Relaxed structures: NaGaTe2

In NaGaTe2, one Ga atom in 8 was replaced by Si or Ge. All runs used one cell of 32 atoms, in which the atoms and the lattice relaxed.

NaGaTe2 (I-42d), relaxed in r2SCAN (VASP):
{"group": "I-42d", "cell": {"a": 7.15, "c": 10.582}, "sites": [["Ga", "4b", 0, 0, 0.5], ["Na", "4a", 0, 0, 0], ["Te", "8d", 0.195, 0.75, 0.625]]}

Si substituting for Ga in NaGaTe2 (I-42d), 1 in 8, spin-polarized, relaxed in r2SCAN (VASP):
{"group": "I-4", "cell": {"a": 10.125, "c": 21.235}, "sites": [["Ga", "2a", 0, 0, 0], ["Ga", "2b", 0, 0, 0.5], ["Ga", "2c", 0, 0.5, 0.25], ["Ga", "8g", 0.2453, 0.253, 0.3763], ["Na", "4e", 0, 0, 0.2439], ["Na", "4f", 0, 0.5, 0.501], ["Na", "8g", 0.2442, 0.2521, 0.6274], ["Si", "2d", 0, 0.5, 0.75], ["Te", "8g", 0.0233, 0.2238, 0.4387], ["Te", "8g", 0.0249, 0.7203, 0.1862], ["Te", "8g", 0.0293, 0.2215, 0.9367], ["Te", "8g", 0.0343, 0.727, 0.6892]]}

Si substituting for Ga in NaGaTe2 (I-42d), 1 in 8, spin-polarized, relaxed in PBEsol (GPAW):
{"group": "I-4", "cell": {"a": 10.171, "c": 20.491}, "sites": [["Ga", "2a", 0, 0, 0], ["Ga", "2b", 0, 0, 0.5], ["Ga", "2c", 0, 0.5, 0.25], ["Ga", "8g", 0.2465, 0.2529, 0.3766], ["Na", "4e", 0, 0, 0.2476], ["Na", "4f", 0, 0.5, 0.0003], ["Na", "8g", 0.2462, 0.253, 0.629], ["Si", "2d", 0, 0.5, 0.75], ["Te", "8g", 0.0224, 0.2233, 0.4377], ["Te", "8g", 0.0259, 0.722, 0.187], ["Te", "8g", 0.0283, 0.2226, 0.9374], ["Te", "8g", 0.0336, 0.725, 0.6893]]}

Ge substituting for Ga in NaGaTe2 (I-42d), 1 in 8, spin-polarized, relaxed in r2SCAN (VASP):
{"group": "I-4", "cell": {"a": 10.137, "c": 21.279}, "sites": [["Ga", "2a", 0, 0, 0], ["Ga", "2b", 0, 0, 0.5], ["Ga", "2c", 0, 0.5, 0.25], ["Ga", "8g", 0.2442, 0.2535, 0.3764], ["Ge", "2d", 0, 0.5, 0.75], ["Na", "4e", 0, 0, 0.2433], ["Na", "4f", 0, 0.5, 0.5064], ["Na", "8g", 0.2472, 0.2495, 0.6238], ["Te", "8g", 0.0252, 0.7199, 0.1863], ["Te", "8g", 0.0252, 0.2259, 0.4407], ["Te", "8g", 0.0298, 0.2199, 0.9361], ["Te", "8g", 0.0316, 0.7321, 0.6859]]}

Ge substituting for Ga in NaGaTe2 (I-42d), 1 in 8, spin-polarized, relaxed in PBEsol (GPAW):
{"group": "I-4", "cell": {"a": 10.171, "c": 20.585}, "sites": [["Ga", "2a", 0, 0, 0], ["Ga", "2b", 0, 0, 0.5], ["Ga", "2c", 0, 0.5, 0.25], ["Ga", "8g", 0.2448, 0.2531, 0.3764], ["Ge", "2d", 0, 0.5, 0.75], ["Na", "4e", 0, 0, 0.243], ["Na", "4f", 0, 0.5, 0.5061], ["Na", "8g", 0.2474, 0.249, 0.6242], ["Te", "8g", 0.0251, 0.7205, 0.1863], ["Te", "8g", 0.0251, 0.2261, 0.4408], ["Te", "8g", 0.0289, 0.2205, 0.936], ["Te", "8g", 0.0312, 0.7317, 0.6864]]}
